Computed properties of BeGeBi2 (R3m)

BeGeBi2 was modelled from BeGeAs2 (R3m; itself made from GaAs by substitution) by replacing As by Bi.

The geometry is from LDA (GPAW, 550 eV cutoff) under symmetry constraints. Values from the machine-learned potential MACE-MPA-0 and PBE (VASP) follow a separate relaxation.

Computing times, on virtual CPUs of a shared server
Method | k-points | One run
LDA (GPAW) | 11×11×11 | 2.7 min on 4 CPUs
PBE (VASP) | 11×11×11 | not given
rSCAN (GPAW) | 11×11×11 | 4.2 min on 8 CPUs
HSE06 (VASP) | 6×6×6 | not given
MACE-MPA-0 | n/a | under 1 s on 1 CPU
One run is the wall time to compute the 4-atom cell from scratch, at fixed geometry with those k-points, plus any analysis of its bands, orbitals and charges, which differs between methods.

The density of states is a broadened average over interpolated bands, and can be 20% or more from the value at the Fermi level itself. The Fermi velocity is from interpolated bands, which at times puts it 10 to 20% too low.

data_BeGeBi2
_symmetry_space_group_name_H-M 'R3m'
_symmetry_Int_Tables_number 160
_cell_length_a 4.232
_cell_length_b 4.232
_cell_length_c 20.663
_cell_angle_alpha 90
_cell_angle_beta 90
_cell_angle_gamma 120
loop_
_atom_site_label
_atom_site_fract_x
_atom_site_fract_y
_atom_site_fract_z
Be1 0 0 0.9912
Ge1 0 0 0.5069
Bi1 0 0 0.1142
Bi2 0 0 0.6377

Property | LDA | MACE-MPA-0 | PBE
Formation energy (eV/atom) | 0.262 | 0.277 | 0.274
Volume per atom (Å³) | 26.71 | 28.42 | 29.01
Bulk modulus (GPa) | n/a | 46 | n/a
Density of states at E_F (states/eV per atom) | 0.16 | n/a | 0.17
Mean Fermi velocity (10⁵ m/s) | 6.7 | n/a | 6.4

It has no band gap in LDA.

At 0 K, MACE-MPA-0 finds no imaginary vibration in a supercell of 16 atoms. In LDA it is unstable against its elements.